Sc2TiZnC (P4/mmm)

Sc2TiZnC was derived from Sc2TiGaC (P4/mmm) by replacing Ga by Zn.

How was it computed?
Structure relaxed by r2SCAN in our DFT code. Relaxed separately: the hybrid HSE06 (our DFT code), PBEsol (our DFT code) and the machine-learned potential MACE-MPA-0.

Computing times, on virtual CPUs of a shared AMD EPYC server
Method | k-points | One run
r2SCAN (our DFT code) | 8×8×9 | 29 s on 1 CPU
r2SCAN (VASP) | 8×8×9 | not given
PBEsol (our DFT code) | 8×8×9 | 21 s on 1 CPU
r2SCAN (our DFT code, second run) | 8×8×9 | 20 s on 1 CPU
TASK (VASP) | 8×8×9 | not given
HSE06 (our DFT code) | 7×7×7 | 58 s on 2 CPUs
MACE-MPA-0 | n/a | under 1 s on 1 CPU
One run is the wall time to compute the 5-atom cell from scratch, at fixed geometry with those k-points, plus any analysis of its bands, orbitals and charges, which differs between methods.

A machine-learned potential finds that this structure, once disturbed, distorts and gains at least 19 meV per atom. The formation energy's elemental references include diamond-cubic C. HSE06 tends to make a metal's bands too wide and its moments too large, so a GGA is often nearer to measurement. The density of states is a broadened average over interpolated bands, and can be 20% or more from the value at the Fermi level itself.

Where are the atoms?
The crystal is tetragonal, P4/mmm (No. 123), with a = 4.470 Å, c = 4.187 Å. Its sites are C 1b (0, 0, 1/2); Sc 2e (0, 1/2, 1/2); Ti 1a (0, 0, 0); Zn 1c (1/2, 1/2, 0).

What does the calculation predict?
Property | Method and value
Formation energy (eV/atom) | r2SCAN gives −0.551, HSE06 gives −0.532, PBEsol gives −0.458, MACE-MPA-0 gives −0.441
Volume per atom (Å³) | r2SCAN gives 16.73, HSE06 gives 16.73, PBEsol gives 16.34, MACE-MPA-0 gives 16.75
Bulk modulus (GPa) | HSE06 gives 118, PBEsol gives 117, MACE-MPA-0 gives 93
Density of states at E_F (states/eV per atom) | r2SCAN gives 0.67, HSE06 gives 0.48, PBEsol gives 0.80
Shear modulus (GPa) | HSE06 gives 96, PBEsol gives 88, MACE-MPA-0 gives 60
Debye temperature from elasticity (K) | HSE06 gives 609, PBEsol gives 580, MACE-MPA-0 gives 485

It has no band gap in r2SCAN, and the states at the Fermi level are mainly Sc d and Ti d. It has none in HSE06 either.

What is known of its stability?
At 0 K, r2SCAN finds no imaginary vibration at the zone centre, though MACE-MPA-0 finds it unstable, with imaginary vibration in a supercell of 40 atoms (down to 73i cm⁻¹).